Relaxed structures: Mg2BN2Br

Films of Mg2BN2Br were cut with (001) or (010) faces. Each has the bulk's composition, and bare surfaces. The in-plane lattice was held at the bulk's, and all atoms relaxed.

Mg2BN2Br (C2/c), relaxed in HSE06 (our DFT code):
{"group": "C2/c", "cell": {"a": 9.135, "b": 6.6, "c": 6.512, "beta": 109.1}, "sites": [["B", "4e", 0, 0.1138, 0.25], ["Br", "4e", 0, 0.3693, 0.75], ["Mg", "8f", 0.2418, 0.1019, 0.6619], ["N", "8f", 0.1546, 0.113, 0.3219]]}

Mg2BN2Br (C2/c), relaxed in PBEsol (VASP):
{"group": "C2/c", "cell": {"a": 9.145, "b": 6.6, "c": 6.455, "beta": 109.42}, "sites": [["B", "4e", 0, 0.1122, 0.25], ["Br", "4e", 0, 0.3678, 0.75], ["Mg", "8f", 0.2432, 0.1032, 0.6656], ["N", "8f", 0.1556, 0.1122, 0.3224]]}

Mg2BN2Br (C2/c), relaxed in LDA (our DFT code):
{"group": "C2/c", "cell": {"a": 9.073, "b": 6.528, "c": 6.361, "beta": 109.46}, "sites": [["B", "4e", 0, 0.1114, 0.25], ["Br", "4e", 0, 0.3676, 0.75], ["Mg", "8f", 0.2446, 0.1031, 0.6667], ["N", "8f", 0.1557, 0.1117, 0.3224]]}

The (001) surface of Mg2BN2Br (C2/c), 12.2 Å film, relaxed in HSE06 (our DFT code):
24
Lattice="5.6349 0.003 0 -1.7723 5.3489 0 0 0 23.164" pbc="T T F"
Br 0.353 2.969 6.419
N 2.988 1.08 6.797
Mg 1.336 0.025 6.862
B 4.06 0.373 7.06
N 3.333 4.957 7.44
Mg 2.844 2.937 7.473
Mg 3.215 4.979 9.521
N 2.865 2.935 9.624
B 3.888 2.196 10.048
Br 0.249 4.907 9.985
N 4.912 1.453 10.483
Mg 1.129 2.415 10.591
Mg 4.929 1.352 12.573
N 1.146 2.314 12.681
B 2.17 1.572 13.116
Br 4.037 4.21 13.179
N 3.193 0.832 13.54
Mg 1.071 4.138 13.643
Mg 3.214 0.831 15.691
N 0.953 4.16 15.724
B 1.998 3.395 16.104
Mg -0.913 3.74 16.302
N 3.069 2.688 16.367
Br 0.07 0.795 16.745

The (001) surface of Mg2BN2Br (C2/c), 12.2 Å film, relaxed in PBEsol (VASP):
24
Lattice="5.6389 0.0002 0 -1.7763 5.3518 0 0 0 23.164" pbc="T T F"
N 2.995 1.068 6.759
Br 0.307 2.901 6.791
Mg 1.352 0.025 7.014
B 4.063 0.35 7.058
Mg 2.908 2.908 7.506
N 3.325 4.932 7.466
Mg 3.164 4.976 9.545
N 2.861 2.936 9.645
Br 0.236 4.942 10.003
B 3.885 2.19 10.08
N 4.911 1.436 10.51
Mg 1.112 2.406 10.563
Mg 4.948 1.36 12.601
N 1.149 2.33 12.654
B 2.176 1.576 13.084
Br 4.048 4.175 13.161
N 3.199 0.83 13.519
Mg 1.12 4.142 13.619
Mg 3.152 0.858 15.658
N 0.959 4.186 15.698
B 1.998 3.416 16.106
Mg -0.931 3.741 16.15
Br 0.114 0.865 16.373
N 3.065 2.698 16.405

The (001) surface of Mg2BN2Br (C2/c), 12.2 Å film, relaxed in r2SCAN (our DFT code):
24
Lattice="5.6431 0.0079 0 -1.7703 5.3583 0 0 0 23.164" pbc="T T F"
Br 0.336 2.953 6.571
N 2.995 1.078 6.795
Mg 1.338 0.034 6.919
B 4.065 0.367 7.07
Mg 2.879 2.935 7.489
N 3.337 4.961 7.458
Mg 3.206 4.986 9.538
N 2.873 2.941 9.635
Br 0.251 4.923 9.998
B 3.897 2.2 10.06
N 4.921 1.454 10.492
Mg 1.129 2.412 10.58
Mg 4.941 1.368 12.584
N 1.149 2.326 12.672
B 2.173 1.581 13.104
Br 4.049 4.215 13.166
N 3.197 0.839 13.529
Mg 1.094 4.152 13.626
Mg 3.191 0.846 15.675
N 0.963 4.178 15.706
B 2.005 3.413 16.094
Mg -0.912 3.738 16.245
N 3.075 2.702 16.369
Br 0.091 0.82 16.593

The (001) surface of Mg2BN2Br (C2/c), 12.2 Å film, relaxed in LDA (our DFT code):
24
Lattice="5.5881 -0.0083 0 -1.7683 5.3009 0 0 0 23.164" pbc="T T F"
N 2.956 1.049 6.823
Br 0.281 2.849 6.974
Mg 1.335 0.016 7.099
B 4.018 0.336 7.112
N 3.278 4.871 7.521
Mg 2.878 2.869 7.57
Mg 3.125 4.918 9.582
N 2.827 2.903 9.68
Br 0.221 4.906 10.037
B 3.841 2.159 10.11
N 4.861 1.409 10.531
Mg 1.084 2.391 10.566
Mg 4.916 1.328 12.598
N 1.14 2.31 12.633
B 2.159 1.56 13.054
Br 4.011 4.114 13.127
N 3.173 0.816 13.484
Mg 1.107 4.102 13.582
Mg 3.122 0.851 15.594
N 0.954 4.149 15.643
B 1.982 3.384 16.052
Mg -0.923 3.711 16.065
Br 0.131 0.878 16.19
N 3.044 2.67 16.341

The (010) surface of Mg2BN2Br (C2/c), 9.9 Å film, relaxed in HSE06 (our DFT code):
36
Lattice="6.5117 0.0285 0 -3.0258 8.6191 0 0 0 21.3455" pbc="T T F"
Br 1.628 0.007 6.344
B 0.115 4.317 6.719
N 0.038 2.99 6.756
N 0.192 5.643 6.756
Mg 4.818 2.264 7.058
Mg 1.924 6.398 7.058
Mg 1.431 2.1 7.901
Mg -1.201 6.533 7.901
N 3.317 2.998 8.141
B 3.371 4.331 8.148
N 3.425 5.664 8.141
Br 4.884 0.021 8.207
B 1.628 0.007 9.923
N 1.544 1.338 9.915
Br 0.115 4.317 9.854
N -1.314 7.295 9.915
Mg 3.43 2.177 10.103
Mg 3.312 6.485 10.103
Mg 0.174 2.162 11.243
Mg 0.056 6.471 11.243
B 4.884 0.021 11.422
N 4.8 1.353 11.431
N 1.942 7.309 11.431
Br 3.371 4.331 11.491
Br 1.628 0.007 13.139
N 0.061 2.984 13.205
B 0.115 4.317 13.197
N 0.169 5.649 13.205
Mg 4.687 2.115 13.445
Mg 2.055 6.547 13.445
Mg 1.562 2.249 14.288
Mg -1.332 6.384 14.288
N 3.293 3.005 14.589
B 3.371 4.331 14.627
N 3.448 5.657 14.589
Br 4.884 0.021 15.001

The (010) surface of Mg2BN2Br (C2/c), 9.9 Å film, relaxed in PBEsol (VASP):
36
Lattice="6.4555 -0.0008 0 -3.0385 8.6251 0 0 0 21.3455" pbc="T T F"
Br 1.614 0 6.374
N 0 2.977 6.722
B 0.095 4.312 6.692
N 0.189 5.647 6.722
Mg 4.724 2.211 7.038
Mg 1.921 6.413 7.038
Mg 1.361 2.095 7.917
Mg -1.172 6.53 7.917
N 3.252 2.972 8.142
B 3.322 4.312 8.146
N 3.393 5.651 8.142
Br 4.842 -0.001 8.26
Br 0.095 4.312 9.821
B 1.614 0 9.928
N 1.498 1.337 9.916
N -1.309 7.288 9.916
Mg 3.385 2.17 10.097
Mg 3.259 6.454 10.097
Mg 0.158 2.17 11.248
Mg 0.032 6.455 11.248
B 4.842 -0.001 11.417
N 4.726 1.336 11.429
N 1.919 7.288 11.429
Br 3.322 4.312 11.524
Br 1.614 0 13.086
N 0.024 2.973 13.203
B 0.095 4.312 13.2
N 0.165 5.652 13.203
Mg 4.589 2.094 13.429
Mg 2.056 6.529 13.429
Mg 1.496 2.212 14.308
Mg -1.306 6.413 14.308
N 3.228 2.977 14.623
N 3.417 5.647 14.623
B 3.322 4.312 14.654
Br 4.842 -0.001 14.972

The (010) surface of Mg2BN2Br (C2/c), 9.9 Å film, relaxed in r2SCAN (our DFT code):
36
Lattice="6.4907 0.0094 0 -3.0414 8.6219 0 0 0 21.3455" pbc="T T F"
Br 1.623 0.002 6.346
N 0.013 2.985 6.743
B 0.102 4.313 6.703
N 0.191 5.641 6.743
Mg 4.768 2.236 7.032
Mg 1.927 6.399 7.032
Mg 1.395 2.096 7.904
Mg -1.191 6.531 7.904
N 3.285 2.984 8.133
B 3.347 4.318 8.133
N 3.409 5.652 8.133
Br 4.868 0.007 8.214
Br 0.102 4.313 9.85
B 1.623 0.002 9.925
N 1.525 1.334 9.915
N -1.321 7.292 9.915
Mg 3.414 2.167 10.095
Mg 3.281 6.469 10.095
Mg 0.169 2.163 11.251
Mg 0.035 6.464 11.251
B 4.868 0.007 11.42
N 4.77 1.339 11.431
N 1.925 7.297 11.431
Br 3.347 4.318 11.496
Br 1.623 0.002 13.132
N 0.04 2.979 13.213
B 0.102 4.313 13.212
N 0.164 5.647 13.213
Mg 4.641 2.101 13.442
Mg 2.054 6.535 13.442
Mg 1.522 2.232 14.313
Mg -1.318 6.395 14.313
N 3.258 2.99 14.603
B 3.347 4.318 14.642
N 3.437 5.646 14.603
Br 4.868 0.007 15

The (010) surface of Mg2BN2Br (C2/c), 9.9 Å film, relaxed in LDA (our DFT code):
36
Lattice="6.3626 -0.0095 0 -3.0065 8.5595 0 0 0 21.3455" pbc="T T F"
Br 1.591 -0.002 6.445
B 0.087 4.277 6.735
N -0.029 2.954 6.777
N 0.203 5.601 6.777
Mg 4.621 2.163 7.056
Mg 1.916 6.382 7.056
Mg 1.316 2.078 7.96
Mg -1.142 6.476 7.96
N 3.189 2.943 8.166
B 3.269 4.273 8.166
N 3.348 5.602 8.166
Br 4.772 -0.007 8.298
Br 0.087 4.277 9.829
B 1.591 -0.002 9.943
N 1.467 1.324 9.931
N -1.292 7.231 9.931
Mg 3.332 2.155 10.098
Mg 3.205 6.391 10.098
Mg 0.151 2.159 11.247
Mg 0.024 6.395 11.247
B 4.772 -0.007 11.402
N 4.648 1.319 11.414
N 1.889 7.226 11.414
Br 3.269 4.273 11.516
Br 1.591 -0.002 13.047
N 0.008 2.948 13.18
B 0.087 4.277 13.18
N 0.167 5.607 13.18
Mg 4.498 2.074 13.385
Mg 2.04 6.472 13.385
Mg 1.44 2.168 14.289
Mg -1.265 6.387 14.289
N 3.153 2.949 14.569
B 3.269 4.273 14.61
N 3.385 5.596 14.569
Br 4.772 -0.007 14.901
